Relaxed structures from a DFT study of interstitial Ni in AlN (P63mc)

They can include metastable forms and reference structures, such as a clean host or a free molecule. Learned potentials proposed many of the starting structures, and made any amorphous part.

A periodic cell (Al78N78Ni, charge +2, atomic moments summing to 1.8 μB), relaxed in r2SCAN:
157
Lattice="10.8748 2.6908 4.9791 6.2141 5.3816 -9.9581 -1.5535 8.0724 9.9581" pbc="T T T"
Ni 6.212 5.384 -9.13
Al 7.826 6.32 -7.405
N 10.844 6.273 -5.568
N 4.659 6.279 -5.547
N 7.759 6.281 -5.548
Al 4.659 4.485 -4.951
Al 9.316 7.182 -4.956
Al 12.375 7.173 -4.976
Al 7.763 4.487 -4.948
Al 6.21 7.179 -4.95
N 4.661 4.487 -3.063
N 7.77 4.485 -3.06
N 6.214 7.177 -3.063
N 9.325 7.17 -3.066
N 12.432 7.176 -3.079
N 15.551 7.187 -3.118
N 7.77 9.848 -3.092
N 10.874 9.866 -3.083
N 13.967 9.878 -3.071
Al 3.108 3.594 -2.48
Al 6.215 3.59 -2.474
Al 4.659 6.283 -2.474
Al 7.768 6.279 -2.473
Al 10.875 6.272 -2.478
Al 13.967 6.269 -2.485
Al 6.218 8.969 -2.48
Al 9.327 8.964 -2.491
Al 12.414 8.972 -2.483
Al 15.469 9.008 -2.425
N 1.519 0.881 -0.557
N 3.096 3.588 -0.58
N 6.213 3.592 -0.577
N 4.658 6.286 -0.577
N 7.766 6.277 -0.577
N 10.886 6.273 -0.577
N 13.998 6.281 -0.596
N 6.214 8.982 -0.58
N 9.338 8.952 -0.594
N 12.437 8.97 -0.59
N 7.873 11.6 -0.643
N 4.661 11.701 -0.556
N 10.901 11.653 -0.596
N 13.997 11.661 -0.584
Al 6.39 12.459 -0.131
Al 3.118 1.804 0.017
Al 1.574 4.536 0.002
Al 4.661 4.491 0.004
Al 7.768 4.485 0.011
Al 10.88 4.485 0.01
Al 3.11 7.19 0.007
Al 6.215 7.177 0.006
Al 9.325 7.168 -0.004
Al 12.44 7.181 -0.005
Al 7.797 9.826 -0.001
Al 4.66 9.856 0.022
Al 10.882 9.861 -0.002
Al 13.974 9.875 0.02
Al 9.373 12.553 -0.005
N -0.004 1.777 1.86
N 3.115 1.806 1.906
N 1.552 4.483 1.898
N 4.663 4.489 1.902
N 7.773 4.483 1.92
N 10.875 4.501 1.932
N 3.104 7.174 1.905
N 6.214 7.175 1.904
N 9.307 7.189 1.892
N 12.445 7.191 1.89
N 4.658 9.851 1.912
N 7.758 9.874 1.894
N 10.871 9.866 1.897
N 13.985 9.874 1.911
N 12.424 12.542 1.892
N 6.193 12.572 1.861
N 9.312 12.559 1.893
N 15.54 12.565 1.918
Al 10.877 6.331 2.44
Al 12.387 14.329 2.441
Al 3.115 3.603 2.497
Al 6.211 3.59 2.493
Al 9.323 3.589 2.475
Al 1.551 6.282 2.498
Al 4.662 6.281 2.495
Al 7.767 6.283 2.493
Al 3.097 8.958 2.501
Al 6.219 8.958 2.501
Al 9.318 8.98 2.489
Al 12.429 8.983 2.491
Al 7.777 11.654 2.492
Al 10.868 11.653 2.488
Al 13.982 11.664 2.495
Al 9.322 14.351 2.494
Al 4.659 11.588 2.555
N 10.874 6.405 4.341
N 12.319 14.293 4.341
N -0.001 3.575 4.382
N 3.109 3.585 4.391
N 6.222 3.58 4.395
N 9.352 3.571 4.425
N 1.555 6.276 4.399
N 4.667 6.278 4.391
N 7.777 6.277 4.396
N 3.106 8.975 4.396
N 6.213 8.973 4.397
N 9.303 8.996 4.388
N 12.431 9.001 4.391
N 10.848 11.65 4.386
N 4.658 11.66 4.413
N 7.745 11.673 4.381
N 13.979 11.682 4.397
Al 10.872 4.691 4.847
Al 13.805 15.148 4.848
Al 1.556 4.477 4.972
Al 4.661 4.488 4.978
Al 7.752 4.495 4.998
Al 3.116 7.177 4.971
Al 6.214 7.178 4.983
Al 9.296 7.224 4.981
Al 1.555 9.867 4.988
Al 4.66 9.855 5.003
Al 7.756 9.881 4.991
Al 10.863 9.869 4.987
Al 12.393 12.518 4.981
Al 9.306 12.555 4.988
N 0.015 7.171 6.907
N 3.126 7.182 6.866
N 6.219 7.182 6.881
N 9.323 7.176 6.878
N 1.549 9.868 6.896
N 4.662 9.869 6.895
N 7.768 9.871 6.892
N 10.873 9.867 6.889
N 9.319 12.554 6.888
N 12.427 12.56 6.879
Al 1.598 6.255 7.415
Al 4.672 6.278 7.464
Al 7.763 6.294 7.478
Al 10.874 6.299 7.471
Al 0 8.971 7.452
Al 3.11 8.968 7.47
Al 6.216 8.972 7.481
Al 9.321 8.975 7.482
Al 7.769 11.66 7.49
Al 10.87 11.659 7.48
N 3.094 8.964 9.371
N 6.215 8.971 9.384
N 9.325 8.97 9.387
N 7.773 11.659 9.395
N 10.877 11.659 9.385
Al 6.227 7.169 9.953
Al 9.327 7.176 9.967
Al 4.654 9.87 9.951
Al 7.768 9.864 9.967
Al 10.881 9.864 9.964
N 4.643 9.873 11.847
N 7.755 9.861 11.89
Al 9.324 8.974 12.431

A periodic cell (Al78N78Ni), relaxed in r2SCAN:
157
Lattice="10.8748 2.6908 4.9791 6.2141 5.3816 -9.9581 -1.5535 8.0724 9.9581" pbc="T T T"
Ni 6.22 5.374 -8.424
Al 7.868 6.336 -7.387
N 10.874 6.276 -5.562
N 4.641 6.29 -5.522
N 7.784 6.289 -5.521
Al 4.648 4.48 -4.967
Al 6.213 7.188 -4.968
Al 12.427 7.175 -4.973
Al 9.339 7.187 -4.948
N 4.657 4.486 -3.07
N 7.765 4.486 -3.069
N 15.44 7.129 -3.057
N 6.21 7.178 -3.071
N 9.318 7.18 -3.06
N 12.403 7.173 -3.073
N 7.767 9.864 -3.075
N 10.863 9.869 -3.074
N 13.94 9.889 -3.079
Al 3.106 3.587 -2.483
Al 6.21 3.588 -2.486
Al 4.659 6.28 -2.483
Al 7.762 6.281 -2.485
Al 10.863 6.277 -2.477
Al 13.94 6.258 -2.474
Al 6.213 8.971 -2.484
Al 9.316 8.973 -2.478
Al 12.406 8.967 -2.484
Al 15.436 9.026 -2.41
N 1.577 0.91 -0.622
N 3.109 3.592 -0.584
N 6.211 3.588 -0.588
N 4.661 6.281 -0.583
N 7.766 6.279 -0.588
N 10.871 6.277 -0.581
N 13.969 6.273 -0.577
N 6.219 8.966 -0.584
N 9.323 8.968 -0.582
N 12.425 8.969 -0.582
N 4.662 11.634 -0.622
N 7.784 11.651 -0.6
N 10.878 11.658 -0.586
N 13.979 11.661 -0.586
Al 3.114 1.797 -0.002
Al 1.554 4.486 0.006
Al 4.662 4.488 0.004
Al 7.763 4.487 -0.002
Al 10.873 4.484 0.001
Al 3.107 7.174 0.006
Al 6.216 7.174 0.005
Al 9.317 7.175 0.004
Al 12.422 7.175 0.01
Al 4.663 9.86 -0.001
Al 7.771 9.864 0.008
Al 10.872 9.866 0.009
Al 13.962 9.877 0.031
Al 6.234 12.547 -0.03
Al 9.326 12.554 0.008
Al 12.427 12.557 0.006
N 3.148 1.818 1.902
N -0.005 1.897 1.921
N 1.561 4.502 1.905
N 4.666 4.493 1.904
N 7.762 4.486 1.891
N 10.876 4.486 1.896
N 3.107 7.172 1.904
N 6.22 7.17 1.904
N 9.322 7.171 1.901
N 12.43 7.177 1.906
N 4.663 9.822 1.902
N 7.783 9.849 1.908
N 10.88 9.862 1.907
N 13.976 9.869 1.921
N 6.312 12.505 1.924
N 15.534 12.549 1.897
N 9.347 12.552 1.908
N 12.435 12.554 1.903
Al 3.115 3.608 2.495
Al 6.215 3.589 2.491
Al 9.316 3.59 2.47
Al 1.555 6.286 2.494
Al 4.664 6.283 2.493
Al 7.771 6.273 2.491
Al 10.876 6.28 2.485
Al 3.096 8.957 2.494
Al 6.23 8.954 2.497
Al 9.331 8.959 2.496
Al 12.428 8.967 2.503
Al 7.811 11.636 2.509
Al 10.889 11.655 2.498
Al 13.984 11.663 2.502
Al 9.343 14.347 2.495
Al 12.43 14.348 2.483
Al 4.662 11.545 2.574
N 0 3.601 4.401
N 3.107 3.591 4.396
N 6.208 3.587 4.392
N 9.298 3.601 4.355
N 1.555 6.281 4.393
N 4.662 6.28 4.393
N 7.767 6.282 4.392
N 10.875 6.294 4.378
N 3.107 8.968 4.394
N 6.216 8.968 4.398
N 9.323 8.969 4.395
N 12.428 8.97 4.398
N 4.659 11.64 4.439
N 7.779 11.653 4.408
N 10.877 11.657 4.397
N 13.98 11.658 4.399
N 12.415 14.342 4.378
Al 10.874 4.502 4.948
Al 13.966 15.239 4.948
Al 1.555 4.489 4.987
Al 4.66 4.488 4.985
Al 7.761 4.487 4.975
Al 3.108 7.174 4.983
Al 6.215 7.174 4.985
Al 9.321 7.177 4.985
Al 4.66 9.844 5.011
Al 1.553 9.863 4.983
Al 7.771 9.861 4.991
Al 10.875 9.865 4.987
Al 6.223 12.552 4.991
Al 9.327 12.555 4.991
Al 12.427 12.555 4.987
N 0.005 7.172 6.875
N 3.108 7.176 6.88
N 6.207 7.183 6.884
N 9.311 7.194 6.884
N 1.561 9.869 6.876
N 4.658 9.861 6.899
N 7.761 9.87 6.889
N 10.87 9.865 6.886
N 12.414 12.542 6.887
N 9.316 12.557 6.89
Al 1.559 6.275 7.464
Al 4.659 6.28 7.474
Al 7.759 6.296 7.473
Al 10.874 6.323 7.483
Al 0.006 8.971 7.451
Al 3.104 8.966 7.479
Al 6.212 8.97 7.48
Al 9.314 8.978 7.475
Al 7.762 11.662 7.475
Al 10.865 11.654 7.475
N 3.112 8.966 9.376
N 6.215 8.968 9.376
N 9.32 8.971 9.373
N 7.765 11.661 9.373
N 10.872 11.658 9.373
Al 9.317 7.177 9.962
Al 4.662 9.868 9.96
Al 7.767 9.867 9.959
Al 10.875 9.865 9.959
N 4.669 9.869 11.858
N 7.768 9.865 11.854
Al 9.323 8.963 12.43

A periodic cell (Al78N78Ni, charge -2), relaxed in r2SCAN:
157
Lattice="10.8748 2.6908 4.9791 6.2141 5.3816 -9.9581 -1.5535 8.0724 9.9581" pbc="T T T"
Al 7.78 6.29 -7.494
N 4.675 6.283 -5.65
N 7.786 6.278 -5.61
N 10.868 6.282 -5.574
Al 7.764 4.506 -4.963
Al 6.221 7.172 -5.033
Al 9.311 7.178 -4.977
Al 12.423 7.171 -4.987
Al 4.65 4.541 -4.931
N 6.281 7.14 -3.186
N 7.765 4.487 -3.068
N 9.327 7.175 -3.078
N 12.408 7.189 -3.098
N 15.526 7.171 -3.088
N 7.713 9.841 -3.051
N 10.831 9.875 -3.1
N 13.963 9.866 -3.103
N 4.652 4.552 -3.044
Al 3.111 3.624 -2.504
Al 6.186 3.617 -2.498
Al 7.758 6.287 -2.5
Al 10.87 6.281 -2.486
Al 4.626 6.461 -2.466
Al 6.04 8.913 -2.467
Al 9.276 8.971 -2.486
Al 12.38 8.975 -2.543
Al 15.535 8.967 -2.538
Al 13.955 6.327 -2.438
Ni 4.375 8.238 -0.989
N 12.374 8.956 -0.678
N 13.977 11.664 -0.664
N 1.558 0.913 -0.608
N 3.096 3.583 -0.597
N 6.211 3.572 -0.588
N 7.759 6.285 -0.586
N 10.864 6.28 -0.585
N 13.977 6.329 -0.55
N 9.322 8.977 -0.585
N 4.66 11.707 -0.597
N 7.776 11.678 -0.59
N 10.873 11.666 -0.613
N 4.654 6.219 -0.471
N 6.261 9.011 -0.474
Al 13.957 9.831 -0.159
Al 3.111 1.798 -0.018
Al 4.655 4.46 0.018
Al 7.747 4.49 -0.003
Al 10.854 4.491 0.014
Al 9.31 7.187 -0.002
Al 12.412 7.199 0.008
Al 7.784 9.887 0.022
Al 10.876 9.873 -0.016
Al 6.222 12.578 -0.014
Al 9.329 12.565 -0.008
Al 6.222 7.174 0.069
Al 2.993 7.099 0.185
Al 4.668 10.005 0.186
N 3.043 9.005 0.3
N 13.895 9.748 1.644
N 15.594 12.698 1.647
N 0.001 1.783 1.854
N 3.119 1.797 1.882
N 4.666 4.438 1.926
N 1.54 4.468 1.878
N 7.757 4.487 1.903
N 10.855 4.491 1.909
N 9.309 7.183 1.904
N 12.398 7.172 1.904
N 7.803 9.887 1.928
N 10.872 9.873 1.889
N 12.479 12.526 1.874
N 6.226 12.581 1.889
N 9.344 12.561 1.896
N 6.215 7.176 1.959
N 3.074 7.047 2.061
N 4.752 9.96 2.062
Al 14.146 11.567 2.238
Al 3.081 8.984 2.285
Al 3.093 3.585 2.493
Al 6.216 3.561 2.49
Al 9.309 3.581 2.481
Al 4.663 6.24 2.517
Al 7.765 6.278 2.502
Al 10.861 6.283 2.485
Al 6.246 8.989 2.519
Al 9.335 8.983 2.493
Al 12.439 8.981 2.458
Al 7.777 11.678 2.49
Al 10.917 11.663 2.489
Al 12.453 14.307 2.487
Al 9.328 14.35 2.484
Al 1.508 6.236 2.555
Al 4.672 11.722 2.556
N 0.006 3.574 4.308
N 3.089 8.979 4.332
N 3.08 3.588 4.392
N 6.202 3.583 4.389
N 9.304 3.585 4.38
N 1.505 6.255 4.436
N 4.661 6.269 4.411
N 7.764 6.279 4.396
N 10.857 6.274 4.38
N 6.22 8.972 4.414
N 9.317 8.98 4.395
N 12.389 8.95 4.378
N 4.647 11.709 4.438
N 7.758 11.676 4.388
N 10.869 11.676 4.393
N 12.418 14.343 4.387
Al 10.869 4.478 4.946
Al 3.083 7.193 4.928
Al 1.557 9.881 4.937
Al 4.631 9.876 4.93
Al 1.509 4.462 5.018
Al 4.634 4.483 4.971
Al 7.754 4.483 4.964
Al 6.2 7.181 4.971
Al 9.316 7.184 4.964
Al 12.417 7.165 4.962
Al 7.757 9.882 4.97
Al 10.873 9.881 4.978
Al 9.31 12.562 4.984
Al 13.968 15.243 4.975
Al 12.368 12.591 5.118
N -0.009 7.202 6.893
N 3.083 7.183 6.854
N 6.194 7.184 6.862
N 9.314 7.184 6.856
N 1.55 9.894 6.859
N 4.642 9.885 6.856
N 7.748 9.882 6.859
N 10.876 9.879 6.875
N 9.286 12.557 6.884
N 12.286 12.643 7.022
Al 4.633 6.287 7.439
Al 7.748 6.288 7.418
Al 10.872 6.262 7.419
Al 0.005 8.99 7.449
Al 3.094 8.979 7.438
Al 6.192 8.984 7.439
Al 9.307 8.997 7.417
Al 1.531 6.263 7.456
Al 7.745 11.664 7.476
Al 10.825 11.666 7.524
N 6.211 8.967 9.344
N 9.303 9.025 9.281
N 3.108 8.973 9.35
N 7.749 11.668 9.375
N 10.843 11.659 9.411
Al 9.341 7.216 9.801
Al 6.224 7.169 9.929
Al 4.665 9.856 9.949
Al 7.76 9.866 9.942
Al 10.843 9.865 9.98
N 7.758 9.873 11.846
N 4.679 9.841 11.854
Al 9.318 8.961 12.421

A periodic cell (Al78N78Ni, charge -1, atomic moments summing to 0.5 μB), relaxed in r2SCAN:
157
Lattice="10.8748 2.6908 4.9791 6.2141 5.3816 -9.9581 -1.5535 8.0724 9.9581" pbc="T T T"
Ni 6.221 5.374 -8.414
Al 7.859 6.323 -7.372
N 10.885 6.275 -5.56
N 4.634 6.291 -5.501
N 7.796 6.288 -5.5
Al 4.643 4.475 -4.978
Al 6.215 7.188 -4.978
Al 12.452 7.173 -4.977
Al 9.346 7.186 -4.946
N 4.657 4.48 -3.076
N 7.769 4.48 -3.074
N 6.212 7.173 -3.075
N 9.323 7.182 -3.057
N 12.405 7.171 -3.076
N 7.767 9.867 -3.07
N 10.864 9.865 -3.073
N 13.946 9.877 -3.084
N 15.438 7.116 -2.99
Al 3.108 3.576 -2.49
Al 6.21 3.581 -2.499
Al 4.661 6.272 -2.492
Al 7.764 6.279 -2.498
Al 10.867 6.278 -2.482
Al 13.939 6.254 -2.467
Al 6.211 8.965 -2.49
Al 9.314 8.974 -2.472
Al 12.412 8.961 -2.485
Al 15.45 9.014 -2.395
N 1.634 0.935 -0.695
N 4.663 11.564 -0.696
N 3.115 3.592 -0.59
N 6.211 3.579 -0.6
N 4.665 6.273 -0.589
N 7.768 6.276 -0.6
N 10.867 6.275 -0.59
N 13.955 6.265 -0.569
N 6.225 8.952 -0.588
N 9.318 8.969 -0.576
N 12.42 8.962 -0.58
N 7.748 11.668 -0.583
N 10.87 11.656 -0.583
N 13.972 11.653 -0.593
Al 3.121 1.793 -0.015
Al 1.544 4.456 0.002
Al 4.663 4.481 -0.004
Al 7.76 4.483 -0.027
Al 10.874 4.479 -0.017
Al 3.106 7.161 -0.003
Al 6.218 7.168 -0.002
Al 9.316 7.17 0.002
Al 12.415 7.166 0.015
Al 4.665 9.848 -0.017
Al 7.759 9.878 0.009
Al 10.869 9.864 0.01
Al 13.958 9.872 0.036
Al 6.139 12.595 -0.006
Al 9.305 12.55 0.012
Al 12.425 12.555 0.006
N 3.147 1.808 1.9
N 1.564 4.497 1.901
N 4.664 4.488 1.897
N 7.747 4.49 1.855
N 10.877 4.478 1.866
N 3.108 7.166 1.895
N 6.217 7.166 1.899
N 9.324 7.159 1.901
N 12.424 7.165 1.91
N 4.667 9.824 1.895
N 7.788 9.84 1.912
N 10.881 9.857 1.91
N 13.969 9.859 1.925
N 9.352 12.547 1.913
N 15.531 12.525 1.869
N 12.438 12.554 1.904
N -0.001 1.9 1.989
N 6.319 12.493 1.997
Al 9.305 3.591 2.435
Al 3.112 3.597 2.492
Al 6.216 3.587 2.486
Al 1.559 6.278 2.485
Al 4.662 6.277 2.49
Al 7.768 6.265 2.487
Al 10.874 6.253 2.499
Al 9.333 8.947 2.496
Al 3.104 8.955 2.483
Al 6.228 8.954 2.492
Al 12.425 8.953 2.506
Al 7.817 11.629 2.522
Al 10.894 11.654 2.499
Al 13.986 11.656 2.5
Al 9.345 14.343 2.494
Al 12.447 14.353 2.499
Al 4.663 11.555 2.586
N 9.243 3.625 4.281
N 0.005 3.61 4.409
N 3.106 3.589 4.396
N 6.197 3.585 4.387
N 10.874 6.24 4.391
N 1.559 6.279 4.382
N 4.658 6.276 4.391
N 7.759 6.283 4.388
N 9.33 8.95 4.395
N 3.112 8.961 4.382
N 6.217 8.963 4.396
N 12.426 8.95 4.399
N 7.798 11.639 4.426
N 13.978 11.64 4.396
N 10.89 11.653 4.398
N 12.454 14.358 4.392
N 4.659 11.628 4.458
Al 10.876 4.385 4.97
Al 1.555 4.492 4.991
Al 4.658 4.484 4.984
Al 7.757 4.482 4.961
Al 9.333 7.146 4.983
Al 3.105 7.172 4.981
Al 6.213 7.169 4.981
Al 4.661 9.838 5.011
Al 7.778 9.847 4.989
Al 1.557 9.857 4.968
Al 10.88 9.855 4.981
Al 6.229 12.544 4.979
Al 9.34 12.553 4.99
Al 12.444 12.568 4.985
Al 14.063 15.287 4.971
N 0.004 7.165 6.847
N 1.579 9.866 6.847
N 3.104 7.17 6.88
N 6.205 7.174 6.879
N 9.309 7.185 6.884
N 4.663 9.85 6.897
N 7.763 9.858 6.885
N 10.872 9.858 6.88
N 12.418 12.536 6.885
N 9.322 12.556 6.888
Al 0.018 8.97 7.418
Al 1.543 6.281 7.483
Al 4.654 6.275 7.476
Al 7.758 6.282 7.466
Al 10.879 6.319 7.491
Al 3.105 8.961 7.48
Al 6.212 8.96 7.477
Al 9.317 8.967 7.464
Al 10.871 11.648 7.464
Al 7.765 11.656 7.46
N 3.126 8.961 9.377
N 6.218 8.962 9.368
N 9.32 8.963 9.357
N 7.765 11.655 9.354
N 10.874 11.651 9.357
Al 9.315 7.167 9.948
Al 7.769 9.861 9.943
Al 10.876 9.857 9.943
Al 4.669 9.862 9.959
N 7.769 9.86 11.824
N 4.676 9.865 11.859
Al 9.322 8.944 12.397

A periodic cell (Al78N78Ni, charge +1, atomic moments summing to 0.9 μB), relaxed in r2SCAN:
157
Lattice="10.8748 2.6908 4.9791 6.2141 5.3816 -9.9581 -1.5535 8.0724 9.9581" pbc="T T T"
Ni 6.232 5.325 -8.672
Al 7.867 6.325 -7.378
N 10.862 6.273 -5.563
N 4.647 6.282 -5.53
N 7.772 6.281 -5.527
Al 4.645 4.482 -4.95
Al 6.209 7.182 -4.952
Al 12.402 7.178 -4.974
Al 9.333 7.184 -4.946
N 4.656 4.49 -3.062
N 7.766 4.485 -3.059
N 6.21 7.181 -3.063
N 9.317 7.175 -3.06
N 12.406 7.175 -3.074
N 15.461 7.162 -3.083
N 7.767 9.857 -3.08
N 10.864 9.869 -3.074
N 13.947 9.884 -3.077
Al 3.105 3.591 -2.477
Al 6.209 3.589 -2.477
Al 4.658 6.284 -2.471
Al 7.762 6.281 -2.475
Al 10.862 6.274 -2.472
Al 13.936 6.265 -2.475
Al 6.215 8.974 -2.475
Al 9.319 8.968 -2.48
Al 12.403 8.969 -2.481
Al 15.432 9.016 -2.407
N 1.57 0.91 -0.607
N 3.107 3.595 -0.579
N 6.209 3.591 -0.584
N 4.66 6.286 -0.577
N 7.764 6.283 -0.582
N 10.874 6.279 -0.576
N 13.976 6.279 -0.583
N 6.215 8.979 -0.575
N 9.327 8.965 -0.584
N 12.429 8.97 -0.583
N 7.828 11.631 -0.62
N 4.662 11.682 -0.56
N 10.887 11.655 -0.587
N 13.985 11.66 -0.581
Al 6.324 12.528 -0.098
Al 3.121 1.806 0.004
Al 1.56 4.497 0.008
Al 4.662 4.493 0.011
Al 7.759 4.49 0.003
Al 10.874 4.486 0.006
Al 3.107 7.179 0.014
Al 6.213 7.179 0.012
Al 9.317 7.175 0.005
Al 12.425 7.179 0.01
Al 4.661 9.865 0.019
Al 7.782 9.852 0.009
Al 10.875 9.865 0.009
Al 13.963 9.877 0.034
Al 9.351 12.556 0.006
Al 12.431 12.554 0.007
N -0.01 1.804 1.903
N 3.134 1.81 1.906
N 1.549 4.478 1.909
N 4.661 4.493 1.908
N 7.758 4.49 1.897
N 10.875 4.491 1.909
N 3.102 7.172 1.913
N 6.217 7.178 1.909
N 9.318 7.178 1.902
N 12.433 7.183 1.906
N 4.66 9.839 1.918
N 7.776 9.862 1.907
N 10.877 9.862 1.908
N 13.98 9.875 1.922
N 6.297 12.527 1.898
N 12.432 12.549 1.904
N 9.342 12.554 1.905
N 15.536 12.564 1.917
Al 3.116 3.604 2.498
Al 6.21 3.591 2.49
Al 9.308 3.599 2.462
Al 1.55 6.276 2.499
Al 4.664 6.284 2.495
Al 7.767 6.28 2.491
Al 10.875 6.297 2.474
Al 3.093 8.956 2.503
Al 6.229 8.958 2.505
Al 9.327 8.966 2.499
Al 12.429 8.973 2.505
Al 7.816 11.641 2.511
Al 10.885 11.651 2.501
Al 13.984 11.666 2.508
Al 9.339 14.347 2.496
Al 12.411 14.341 2.466
Al 4.66 11.556 2.595
N -0.004 3.583 4.394
N 3.107 3.584 4.395
N 6.205 3.587 4.393
N 9.292 3.607 4.36
N 1.555 6.273 4.401
N 4.663 6.28 4.394
N 7.765 6.286 4.393
N 10.873 6.318 4.374
N 3.108 8.969 4.399
N 6.214 8.973 4.402
N 9.318 8.974 4.399
N 12.429 8.976 4.402
N 4.658 11.653 4.441
N 7.77 11.657 4.404
N 10.87 11.654 4.4
N 13.982 11.67 4.408
N 12.374 14.326 4.364
Al 10.864 4.549 4.886
Al 13.879 15.233 4.884
Al 1.554 4.477 4.983
Al 4.656 4.489 4.986
Al 7.745 4.498 4.977
Al 3.111 7.173 4.981
Al 6.213 7.178 4.989
Al 9.311 7.188 4.984
Al 4.66 9.845 5.016
Al 1.556 9.866 4.986
Al 7.768 9.864 4.997
Al 10.872 9.864 4.992
Al 12.416 12.544 4.99
Al 6.226 12.55 5.011
Al 9.322 12.554 4.996
N 0.008 7.173 6.896
N 3.116 7.179 6.876
N 6.212 7.184 6.887
N 9.321 7.174 6.885
N 1.559 9.873 6.881
N 4.659 9.865 6.902
N 7.767 9.866 6.895
N 10.872 9.862 6.892
N 9.318 12.555 6.895
N 12.419 12.553 6.889
Al 1.577 6.266 7.442
Al 0.008 8.978 7.448
Al 4.664 6.28 7.472
Al 7.758 6.296 7.478
Al 10.87 6.29 7.48
Al 3.105 8.967 7.477
Al 6.213 8.972 7.485
Al 9.319 8.97 7.484
Al 7.766 11.657 7.487
Al 10.866 11.652 7.484
N 3.108 8.966 9.376
N 6.214 8.968 9.384
N 9.321 8.967 9.386
N 7.765 11.661 9.387
N 10.875 11.658 9.386
Al 9.32 7.174 9.972
Al 4.66 9.872 9.96
Al 7.766 9.865 9.967
Al 10.878 9.862 9.966
N 4.659 9.871 11.856
N 7.765 9.864 11.875
Al 9.323 8.975 12.449

A periodic cell (Al32N32Ni, charge +2, atomic moments summing to 1.8 μB), relaxed in r2SCAN:
65
Lattice="7.7677 2.6908 -4.9791 -1.5535 8.0724 -4.9791 7.7677 2.6908 4.9791" pbc="T T T"
N 4.686 9.916 -8.095
N 7.737 9.904 -8.093
Al 3.118 8.97 -7.466
Al 6.202 8.948 -7.436
Al 7.769 4.606 -5.719
N 7.764 6.397 -5.659
N 4.696 6.259 -5.567
N 3.103 8.962 -5.572
N 6.199 8.977 -5.558
N 9.307 8.964 -5.585
N 10.803 11.602 -5.604
Al 12.309 12.448 -5.075
Al 3.148 7.161 -4.997
Al 6.211 7.183 -4.964
Al 9.322 7.178 -4.982
Al 4.646 9.844 -4.954
Al 7.765 9.837 -4.964
Al 10.857 9.834 -4.986
Al 4.675 4.48 -4.948
Ni 7.77 2.93 -4.156
N 1.577 4.518 -3.121
N 4.655 4.482 -3.056
N 10.871 4.478 -3.07
N 9.318 7.149 -3.088
N 3.105 7.164 -3.105
N 6.22 7.162 -3.067
N 12.405 7.18 -3.064
N 4.653 9.826 -3.06
N 7.78 9.823 -3.069
N 10.889 9.877 -3.09
N 13.948 9.893 -3.111
N 7.764 4.437 -2.892
Al 3.1 3.597 -2.48
Al 1.566 6.292 -2.502
Al 4.654 6.277 -2.493
Al 7.769 6.255 -2.493
Al 10.869 6.267 -2.483
Al 3.084 8.935 -2.52
Al 6.22 8.949 -2.499
Al 9.358 8.936 -2.529
Al 12.429 8.968 -2.484
Al 6.158 3.63 -2.359
Al 9.369 3.625 -2.363
N 1.549 0.848 -0.597
N 3.089 3.574 -0.586
N 13.996 6.231 -0.592
N 4.65 6.274 -0.596
N 7.772 6.272 -0.553
N 10.913 6.25 -0.586
N 9.408 8.916 -0.641
N 6.219 8.989 -0.581
N 6.19 3.582 -0.474
N 9.316 3.579 -0.478
Al 7.899 9.753 -0.095
Al 3.102 1.791 0.018
Al 4.619 4.492 0.022
Al 7.755 4.488 0.044
Al 10.878 4.482 0.027
Al 9.365 7.145 -0.028
Al 6.196 7.166 -0.017
N 10.896 4.492 1.917
N 7.768 4.503 2.081
Al 6.144 3.534 2.425
Al 9.392 3.528 2.423
Al 7.768 6.413 2.39

A periodic cell (Al32N32Ni, charge -1, atomic moments summing to 0.4 μB), relaxed in r2SCAN:
65
Lattice="7.7677 2.6908 -4.9791 -1.5535 8.0724 -4.9791 7.7677 2.6908 4.9791" pbc="T T T"
N 4.642 9.907 -8.082
N 7.761 9.904 -8.095
Al 6.175 8.97 -7.505
Al 3.114 8.993 -7.436
Ni 7.707 8.506 -5.742
N 5.893 8.807 -5.66
N 7.767 6.246 -5.556
N 9.539 8.881 -5.622
N 10.96 11.722 -5.611
N 4.634 6.21 -5.546
N 3.065 8.983 -5.546
Al 7.76 4.488 -4.957
Al 3.123 7.186 -4.983
Al 4.626 9.884 -4.974
Al 12.463 12.592 -4.991
Al 4.658 4.459 -4.945
Al 6.124 7.111 -4.915
Al 9.373 7.132 -4.914
Al 10.877 9.958 -4.919
Al 8.24 10.255 -4.737
N 1.576 4.48 -3.099
N 7.757 4.509 -3.072
N 10.885 4.497 -3.065
N 3.122 7.203 -3.094
N 12.436 7.181 -3.062
N 4.678 9.901 -3.084
N 13.984 9.856 -3.117
N 4.664 4.512 -3.045
N 6.204 7.181 -3.034
N 9.346 7.184 -3.027
N 10.927 9.879 -3.005
N 7.796 9.927 -2.938
Al 0.007 3.626 -2.485
Al 3.116 3.623 -2.451
Al 6.216 3.609 -2.472
Al 9.315 3.607 -2.488
Al 1.566 6.285 -2.536
Al 7.771 6.295 -2.471
Al 3.132 8.991 -2.499
Al 6.228 8.995 -2.504
Al 12.463 8.969 -2.459
Al 4.643 6.302 -2.443
Al 10.901 6.272 -2.445
Al 9.361 8.987 -2.439
N 3.132 3.578 -0.555
N 6.203 3.615 -0.577
N 9.298 3.745 -0.625
N 4.661 6.314 -0.557
N 7.766 6.31 -0.586
N 10.899 6.26 -0.559
N 13.992 6.301 -0.586
N 6.23 8.99 -0.594
N 9.34 8.965 -0.557
N 1.549 0.928 -0.547
Al 3.104 1.801 0.029
Al 4.657 4.52 0.023
Al 7.752 4.524 0.008
Al 10.929 4.458 0.044
Al 6.218 7.199 -0.013
Al 9.342 7.162 0
Al 7.78 9.882 -0.021
N 7.779 4.512 1.909
N 10.892 4.54 1.96
Al 6.231 3.611 2.497
Al 9.335 3.661 2.558
